Relaxed structures: La2Cu2O5

Films of La2Cu2O5 with (010) faces were cut to different thicknesses. Each has the bulk's composition, and bare surfaces. The in-plane lattice was held at the bulk's, and all atoms relaxed.

La2Cu2O5 (Pbam), relaxed in r2SCAN+D3(BJ):
{"group": "Pbam", "cell": {"a": 5.41, "b": 10.453, "c": 3.88}, "sites": [["Cu", "4h", 0.2045, 0.3949, 0.5], ["La", "4g", 0.1958, 0.138, 0], ["O", "2b", 0, 0, 0.5], ["O", "4g", 0.209, 0.3961, 0], ["O", "4h", 0.0749, 0.7143, 0.5]]}

The (010) surface of La2Cu2O5 (Pbam), 5.2 Å film, relaxed in r2SCAN:
9
Lattice="3.8942 0 0 0 5.4374 0 0 0 17.4799" pbc="T T F"
O 1.947 2.2 6.672
La 0 1.229 7.377
Cu 1.947 3.857 7.583
O 0 3.896 7.684
O 1.947 0 8.74
O 0 1.541 9.796
Cu 1.947 1.58 9.897
La 0 4.209 10.103
O 1.947 3.237 10.808

The (010) surface of La2Cu2O5 (Pbam), 5.2 Å film, relaxed in PBEsol:
9
Lattice="3.8713 0 0 0 5.3788 0 0 0 17.4799" pbc="T T F"
O 1.936 2.165 6.664
La 0 1.21 7.39
Cu 1.936 3.801 7.595
O 0 3.855 7.691
O 1.936 0 8.74
O 0 1.524 9.788
Cu 1.936 1.578 9.884
La 0 4.169 10.09
O 1.936 3.214 10.816

The (010) surface of La2Cu2O5 (Pbam), 5.2 Å film, relaxed in r2SCAN+D3(BJ):
9
Lattice="3.88 0 0 0 5.4096 0 0 0 17.4799" pbc="T T F"
O 1.94 2.185 6.654
La 0 1.214 7.371
Cu 1.94 3.833 7.581
O 0 3.874 7.684
O 1.94 0 8.74
O 0 1.535 9.795
Cu 1.94 1.577 9.899
La 0 4.195 10.109
O 1.94 3.225 10.826

The (010) surface of La2Cu2O5 (Pbam), 10.4 Å film, relaxed in r2SCAN:
18
Lattice="3.8942 0 0 0 5.4374 0 0 0 22.6839" pbc="T T F"
O 1.947 2.195 6.611
La 0 1.274 7.349
Cu 1.947 3.84 7.561
O 0 3.876 7.688
O 1.947 5.404 8.692
O 0 1.573 9.812
Cu 1.947 1.56 9.851
La 0 4.365 10.135
O 1.947 3.101 10.96
O 1.947 0.382 11.724
La 0 1.647 12.549
Cu 1.947 4.278 12.833
O 0 4.292 12.872
O 1.947 2.685 13.992
O 0 1.158 14.996
Cu 1.947 1.121 15.123
La 0 3.993 15.335
O 1.947 4.913 16.073

The (010) surface of La2Cu2O5 (Pbam), 10.4 Å film, relaxed in PBEsol:
18
Lattice="3.8713 0 0 0 5.3788 0 0 0 22.6839" pbc="T T F"
O 1.936 2.154 6.629
La 0 1.247 7.385
Cu 1.936 3.778 7.595
O 0 3.843 7.717
O 1.936 5.341 8.713
O 0 1.573 9.824
Cu 1.936 1.56 9.856
La 0 4.324 10.147
O 1.936 3.074 10.993
O 1.936 0.385 11.691
La 0 1.634 12.537
Cu 1.936 4.249 12.828
O 0 4.263 12.86
O 1.936 2.651 13.971
O 0 1.154 14.967
Cu 1.936 1.089 15.089
La 0 3.937 15.299
O 1.936 4.843 16.055

The (010) surface of La2Cu2O5 (Pbam), 10.4 Å film, relaxed in r2SCAN+D3(BJ):
18
Lattice="3.88 0 0 0 5.4096 0 0 0 22.6839" pbc="T T F"
O 1.94 2.176 6.605
La 0 1.252 7.348
Cu 1.94 3.814 7.567
O 0 3.862 7.689
O 1.94 5.375 8.7
O 0 1.578 9.811
Cu 1.94 1.561 9.85
La 0 4.347 10.142
O 1.94 3.084 10.978
O 1.94 0.38 11.706
La 0 1.642 12.542
Cu 1.94 4.266 12.834
O 0 4.282 12.873
O 1.94 2.67 13.984
O 0 1.157 14.995
Cu 1.94 1.109 15.117
La 0 3.957 15.336
O 1.94 4.881 16.079

The (010) surface of La2Cu2O5 (Pbam), 15.6 Å film, relaxed in r2SCAN:
27
Lattice="3.8942 0 0 0 5.4374 0 0 0 27.888" pbc="T T F"
O 1.947 2.183 6.584
La 0 1.267 7.323
Cu 1.947 3.83 7.538
O 0 3.866 7.667
O 1.947 5.399 8.669
O 0 1.567 9.797
Cu 1.947 1.56 9.82
La 0 4.359 10.108
O 1.947 3.102 10.933
O 1.947 0.393 11.708
La 0 1.644 12.5
Cu 1.947 4.302 12.824
O 0 4.285 12.859
O 1.947 2.719 13.944
O 0 1.153 15.029
Cu 1.947 1.136 15.064
La 0 3.793 15.388
O 1.947 5.045 16.18
O 1.947 2.336 16.955
La 0 1.079 17.78
O 0 3.87 18.091
Cu 1.947 3.877 18.068
O 1.947 0.039 19.219
O 0 1.572 20.221
Cu 1.947 1.608 20.35
La 0 4.17 20.565
O 1.947 3.254 21.304

The (010) surface of La2Cu2O5 (Pbam), 15.6 Å film, relaxed in PBEsol:
27
Lattice="3.8713 0 0 0 5.3788 0 0 0 27.888" pbc="T T F"
O 1.936 2.146 6.623
La 0 1.245 7.381
Cu 1.936 3.771 7.594
O 0 3.836 7.718
O 1.936 5.339 8.712
O 0 1.572 9.83
Cu 1.936 1.565 9.847
La 0 4.321 10.142
O 1.936 3.081 10.988
O 1.936 0.401 11.7
La 0 1.638 12.51
Cu 1.936 4.277 12.841
O 0 4.25 12.87
O 1.936 2.689 13.944
O 0 1.129 15.018
Cu 1.936 1.102 15.047
La 0 3.741 15.378
O 1.936 4.977 16.188
O 1.936 2.298 16.9
La 0 1.058 17.746
Cu 1.936 3.813 18.041
O 0 3.807 18.058
O 1.936 0.039 19.176
O 0 1.543 20.17
Cu 1.936 1.607 20.294
La 0 4.134 20.507
O 1.936 3.233 21.265

The (010) surface of La2Cu2O5 (Pbam), 15.6 Å film, relaxed in r2SCAN+D3(BJ):
27
Lattice="3.88 0 0 0 5.4096 0 0 0 27.888" pbc="T T F"
O 1.94 2.165 6.589
La 0 1.245 7.334
Cu 1.94 3.804 7.555
O 0 3.852 7.679
O 1.94 5.37 8.687
O 0 1.572 9.806
Cu 1.94 1.563 9.83
La 0 4.341 10.126
O 1.94 3.087 10.962
O 1.94 0.391 11.699
La 0 1.642 12.501
Cu 1.94 4.291 12.835
O 0 4.274 12.866
O 1.94 2.705 13.944
O 0 1.135 15.022
Cu 1.94 1.118 15.053
La 0 3.768 15.387
O 1.94 5.018 16.189
O 1.94 2.323 16.926
La 0 1.069 17.762
O 0 3.837 18.082
Cu 1.94 3.847 18.058
O 1.94 0.04 19.201
O 0 1.557 20.209
Cu 1.94 1.605 20.333
La 0 4.164 20.554
O 1.94 3.245 21.299

The (010) surface of La2Cu2O5 (Pbam), 20.8 Å film, relaxed in r2SCAN:
36
Lattice="3.8942 0 0 0 5.4374 0 0 0 33.0921" pbc="T T F"
O 1.947 2.185 6.558
La 0 1.271 7.299
Cu 1.947 3.832 7.514
O 0 3.869 7.643
O 1.947 5.402 8.645
O 0 1.571 9.774
Cu 1.947 1.565 9.796
La 0 4.363 10.082
O 1.947 3.108 10.91
O 1.947 0.4 11.687
La 0 1.649 12.472
O 0 4.289 12.839
Cu 1.947 4.306 12.802
O 1.947 2.721 13.922
Cu 1.947 1.132 15.034
O 0 1.154 15.016
La 0 3.798 15.36
O 1.947 5.041 16.153
O 1.947 2.323 16.939
La 0 1.079 17.732
O 0 3.873 18.076
Cu 1.947 3.85 18.058
O 1.947 0.002 19.17
O 0 1.57 20.253
Cu 1.947 1.587 20.291
La 0 4.368 20.62
O 1.947 3.118 21.405
O 1.947 0.389 22.182
La 0 1.644 23.01
O 0 4.29 23.318
Cu 1.947 4.283 23.296
O 1.947 2.683 24.447
O 0 1.151 25.449
Cu 1.947 1.113 25.578
La 0 3.99 25.793
O 1.947 4.904 26.534

The (010) surface of La2Cu2O5 (Pbam), 20.8 Å film, relaxed in PBEsol:
36
Lattice="3.8713 0 0 0 5.3788 0 0 0 33.0921" pbc="T T F"
O 1.936 2.148 6.62
La 0 1.248 7.378
Cu 1.936 3.774 7.592
O 0 3.838 7.716
O 1.936 5.342 8.709
O 0 1.575 9.829
Cu 1.936 1.569 9.845
La 0 4.323 10.138
O 1.936 3.086 10.986
O 1.936 0.406 11.701
La 0 1.641 12.505
Cu 1.936 4.28 12.842
O 0 4.252 12.873
O 1.936 2.687 13.944
O 0 1.126 15.029
Cu 1.936 1.092 15.037
La 0 3.741 15.374
O 1.936 4.969 16.184
O 1.936 2.28 16.908
La 0 1.052 17.718
O 0 3.815 18.063
Cu 1.936 3.781 18.055
O 1.936 5.377 19.148
O 0 1.562 20.219
Cu 1.936 1.59 20.25
La 0 4.33 20.587
O 1.936 3.096 21.392
O 1.936 0.396 22.106
La 0 1.634 22.954
Cu 1.936 4.258 23.247
O 0 4.265 23.263
O 1.936 2.653 24.383
O 0 1.149 25.376
Cu 1.936 1.085 25.5
La 0 3.937 25.714
O 1.936 4.837 26.472

The (010) surface of La2Cu2O5 (Pbam), 20.8 Å film, relaxed in r2SCAN+D3(BJ):
36
Lattice="3.88 0 0 0 5.4096 0 0 0 33.0921" pbc="T T F"
O 1.94 2.169 6.576
La 0 1.251 7.322
Cu 1.94 3.808 7.543
O 0 3.855 7.669
O 1.94 5.374 8.675
O 0 1.576 9.796
Cu 1.94 1.567 9.818
La 0 4.346 10.113
O 1.94 3.093 10.951
O 1.94 0.397 11.69
La 0 1.647 12.485
Cu 1.94 4.296 12.825
O 0 4.279 12.857
O 1.94 2.705 13.933
O 0 1.135 15.021
Cu 1.94 1.112 15.033
La 0 3.77 15.372
O 1.94 5.013 16.173
O 1.94 2.308 16.919
La 0 1.065 17.72
O 0 3.84 18.071
Cu 1.94 3.817 18.059
O 1.94 0 19.159
O 0 1.574 20.235
Cu 1.94 1.591 20.267
La 0 4.352 20.607
O 1.94 3.102 21.402
O 1.94 0.388 22.141
La 0 1.641 22.979
O 0 4.281 23.296
Cu 1.94 4.272 23.274
O 1.94 2.67 24.417
O 0 1.15 25.423
Cu 1.94 1.103 25.549
La 0 3.955 25.77
O 1.94 4.874 26.516
